Relaxed structures: MgZrNi2Bi2

In MgZrNi2Bi2, one Zr atom in 4 was replaced by Nb or Ta. All runs used one cell of 24 atoms, in which the atoms and the lattice relaxed.

MgZrNi2Bi2 (Fdd2), relaxed in r2SCAN:
{"group": "Fdd2", "cell": {"a": 8.793, "b": 8.795, "c": 12.431}, "sites": [["Bi", "8a", 0, 0, 0.0054], ["Bi", "8a", 0, 0, 0.4947], ["Mg", "8a", 0, 0, 0.25], ["Ni", "16b", 0.0075, 0.2425, 0.875], ["Zr", "8a", 0, 0, 0.75]]}

MgZrNi2Bi2 (Fdd2), relaxed in PBEsol:
{"group": "Fdd2", "cell": {"a": 8.74, "b": 8.742, "c": 12.367}, "sites": [["Bi", "8a", 0, 0, 0.0051], ["Bi", "8a", 0, 0, 0.495], ["Mg", "8a", 0, 0, 0.25], ["Ni", "16b", 0.0072, 0.2427, 0.875], ["Zr", "8a", 0, 0, 0.75]]}

MgZrNi2Bi2 (Fdd2), relaxed in r2SCAN+rVV10:
{"group": "Fdd2", "cell": {"a": 8.759, "b": 8.761, "c": 12.382}, "sites": [["Bi", "8a", 0, 0, 0.0054], ["Bi", "8a", 0, 0, 0.4947], ["Mg", "8a", 0, 0, 0.25], ["Ni", "16b", 0.0072, 0.2427, 0.875], ["Zr", "8a", 0, 0, 0.75]]}

Nb substituting for Zr in MgZrNi2Bi2 (Fdd2), 1 in 4, relaxed in r2SCAN:
24
Lattice="3.1006 -3.1007 -6.1999 3.1006 -3.1007 6.1999 -6.1986 -6.1989 0" pbc="T T T"
Bi -3.086 -9.296 -3.171
Nb 0.002 -9.3 -3.097
Mg 3.101 -6.201 -3.086
Zr 0.001 -3.1 -3.095
Bi 0.004 -6.21 -3.031
Ni -1.507 -7.877 -1.59
Ni 1.552 -4.555 -1.545
Bi -3.099 -6.2 -0.095
Bi 3.101 -6.201 -0.06
Zr -3.092 -9.302 0.001
Zr 3.095 -9.298 0.001
Mg 0.005 -6.201 -0.001
Mg 6.197 -6.201 -0.001
Bi 0.002 -9.3 0.057
Bi 0.001 -3.1 0.093
Ni 1.638 -7.756 1.552
Ni -4.511 -7.699 1.585
Ni -1.686 -4.7 1.585
Ni 4.565 -4.646 1.552
Bi -0.011 -6.203 3.029
Mg 0.002 -9.3 3.085
Bi -3.101 -9.289 3.169
Ni -1.59 -7.623 4.61
Ni 1.55 -4.746 4.655

Nb substituting for Zr in MgZrNi2Bi2 (Fdd2), 1 in 4, relaxed in PBEsol:
24
Lattice="3.0822 -3.0821 -6.1698 3.0822 -3.0821 6.1698 -6.1616 -6.1614 0" pbc="T T T"
Bi -3.067 -9.241 -3.152
Nb 0.002 -9.244 -3.082
Mg 3.083 -6.163 -3.073
Zr 0.001 -3.081 -3.08
Bi 0.003 -6.174 -3.02
Ni -1.5 -7.826 -1.579
Ni 1.543 -4.53 -1.538
Bi -3.08 -6.162 -0.09
Bi 3.083 -6.163 -0.057
Zr -3.074 -9.246 0.001
Zr 3.078 -9.243 0.001
Mg 0.005 -6.163 -0.001
Mg 6.161 -6.164 -0.001
Bi 0.002 -9.244 0.054
Bi 0.001 -3.081 0.088
Ni 1.626 -7.708 1.545
Ni 4.54 -4.619 1.545
Ni -4.488 -7.655 1.574
Ni -1.672 -4.669 1.574
Bi -0.011 -6.166 3.018
Bi -3.082 -9.232 3.15
Mg 0.002 -9.244 3.072
Ni -1.578 -7.58 4.591
Ni 1.541 -4.714 4.631

Nb substituting for Zr in MgZrNi2Bi2 (Fdd2), 1 in 4, relaxed in r2SCAN+rVV10:
24
Lattice="3.0885 -3.0886 -6.1752 3.0885 -3.0886 6.1752 -6.1745 -6.1747 0" pbc="T T T"
Bi -3.074 -9.26 -3.159
Nb 0.002 -9.264 -3.085
Mg 3.089 -6.177 -3.074
Zr 0.001 -3.088 -3.083
Bi 0.004 -6.186 -3.018
Ni -1.502 -7.842 -1.582
Ni 1.546 -4.541 -1.539
Bi -3.087 -6.175 -0.095
Bi 3.089 -6.177 -0.061
Zr -3.08 -9.266 0.001
Zr 3.084 -9.262 0.001
Mg 0.005 -6.177 -0.001
Mg 6.173 -6.177 -0.001
Bi 0.002 -9.264 0.057
Bi 0.001 -3.088 0.093
Ni 1.628 -7.725 1.546
Ni 4.55 -4.628 1.546
Ni -4.498 -7.671 1.577
Ni -1.675 -4.68 1.577
Bi -0.011 -6.179 3.016
Mg 0.002 -9.264 3.073
Bi -3.089 -9.253 3.157
Ni -1.583 -7.597 4.593
Ni 1.544 -4.724 4.636

Ta substituting for Zr in MgZrNi2Bi2 (Fdd2), 1 in 4, relaxed in r2SCAN:
24
Lattice="3.1004 -3.1002 -6.2008 3.1004 -3.1002 6.2008 -6.1981 -6.1977 0" pbc="T T T"
Bi -3.088 -9.295 -3.172
Mg 3.101 -6.2 -3.084
Zr 0.001 -3.1 -3.092
Bi 0.004 -6.209 -3.032
Ni -1.493 -7.888 -1.604
Ni 1.552 -4.555 -1.542
Bi -3.098 -6.198 -0.1
Bi 3.101 -6.2 -0.06
Zr -3.092 -9.301 0.001
Zr 3.096 -9.296 0.001
Mg 0.005 -6.201 -0.001
Mg 6.197 -6.198 -0.001
Bi 0.002 -9.299 0.059
Bi 0.001 -3.1 0.097
Ni 1.639 -7.754 1.551
Ni -4.502 -7.685 1.596
Ni -1.695 -4.712 1.596
Ni 4.563 -4.645 1.551
Bi -0.008 -6.202 3.029
Mg 0.002 -9.299 3.084
Ta -3.098 -6.198 3.099
Bi -3.1 -9.288 3.169
Ni -1.603 -7.609 4.597
Ni 1.55 -4.744 4.659

Ta substituting for Zr in MgZrNi2Bi2 (Fdd2), 1 in 4, relaxed in PBEsol:
24
Lattice="3.083 -3.0826 -6.1752 3.083 -3.0826 6.1752 -6.163 -6.1622 0" pbc="T T T"
Bi -3.072 -9.243 -3.155
Mg 3.084 -6.164 -3.073
Zr 0.001 -3.082 -3.078
Bi 0.004 -6.172 -3.023
Ni -1.489 -7.839 -1.593
Ni 1.543 -4.531 -1.535
Bi -3.081 -6.163 -0.097
Bi 3.084 -6.164 -0.056
Zr -3.075 -9.247 0.001
Zr 3.079 -9.244 0.001
Mg 0.004 -6.165 -0.002
Mg 6.163 -6.163 -0.002
Bi 0.002 -9.245 0.057
Bi 0.001 -3.082 0.092
Ni 1.629 -7.709 1.545
Ni 4.538 -4.62 1.545
Ni -4.48 -7.645 1.585
Ni -1.681 -4.681 1.585
Bi -0.007 -6.166 3.02
Mg 0.002 -9.245 3.072
Ta -3.081 -6.163 3.086
Bi -3.082 -9.236 3.152
Ni -1.59 -7.569 4.582
Ni 1.542 -4.716 4.64

Ta substituting for Zr in MgZrNi2Bi2 (Fdd2), 1 in 4, relaxed in r2SCAN+rVV10:
24
Lattice="3.0881 -3.0879 -6.1761 3.0881 -3.0879 6.1761 -6.1736 -6.1732 0" pbc="T T T"
Bi -3.076 -9.258 -3.16
Mg 3.089 -6.175 -3.072
Zr 0.001 -3.087 -3.079
Bi 0.004 -6.184 -3.019
Ni -1.489 -7.853 -1.596
Ni 1.545 -4.541 -1.536
Bi -3.086 -6.174 -0.1
Bi 3.089 -6.175 -0.06
Zr -3.08 -9.264 0.001
Zr 3.084 -9.259 0.001
Mg 0.004 -6.177 -0.001
Mg 6.173 -6.174 -0.001
Bi 0.002 -9.262 0.06
Bi 0.001 -3.087 0.098
Ni 1.629 -7.724 1.545
Ni 4.548 -4.627 1.545
Ni -4.488 -7.656 1.588
Ni -1.684 -4.692 1.588
Bi -0.008 -6.177 3.016
Mg 0.002 -9.262 3.072
Ta -3.086 -6.174 3.087
Bi -3.088 -9.252 3.157
Ni -1.595 -7.583 4.58
Ni 1.544 -4.722 4.64
